Computed properties of Ti4AlN5 (C2/m)

Ti4AlN5 was built from Sc4AlN5 (C2/m; itself made from ScN by substitution) by replacing Sc by Ti.

VASP relaxed the cell in PBE, with PBE PAW potentials (N, Al, Ti_sv), a 520 eV cutoff, Gaussian smearing of 0.1 eV. A copy was also relaxed with the machine-learned potential MACE-MPA-0.

Computing times, on virtual CPUs of a shared server
Method | k-points | One run
PBE (VASP) | 10×10×10 | 3 min on 4 CPUs
MACE-MPA-0 | n/a | under 1 s on 1 CPU
One run is the wall time to compute the 10-atom cell from scratch, at fixed geometry with those k-points, plus any analysis of its bands, orbitals and charges, which differs between methods.

The density of states is a broadened average over interpolated bands, and can be 20% or more from the value at the Fermi level itself.

The crystal is monoclinic (C2/m). Its primitive cell in extended XYZ format, in Å:
10
Lattice="0 0 -2.9672 -3.4795 -3.5263 1.4836 -5.5025 3.5195 -1.4836" pbc="T T T"
N -1.943 0.676 -1.484
N -5.978 2.198 -1.484
N -4.491 -0.003 0
N -3.004 -2.205 -1.484
N -7.039 -0.683 -1.484
Al 0 0 -1.484
Ti -3.985 1.398 -1.484
Ti -2.533 -0.69 0
Ti -6.449 0.683 -2.967
Ti -4.997 -1.405 -1.484

Formation energy (eV/atom): PBE gives −1.589, MACE-MPA-0 gives −1.617
Volume per atom (Å³): PBE gives 9.39, MACE-MPA-0 gives 9.41
Bulk modulus (GPa): MACE-MPA-0 gives 248
Density of states at E_F (states/eV per atom): PBE gives 0.32

It has no band gap in PBE, and the states at the Fermi level are mainly Ti d.

At 0 K, MACE-MPA-0 finds no imaginary vibration in a supercell of 40 atoms.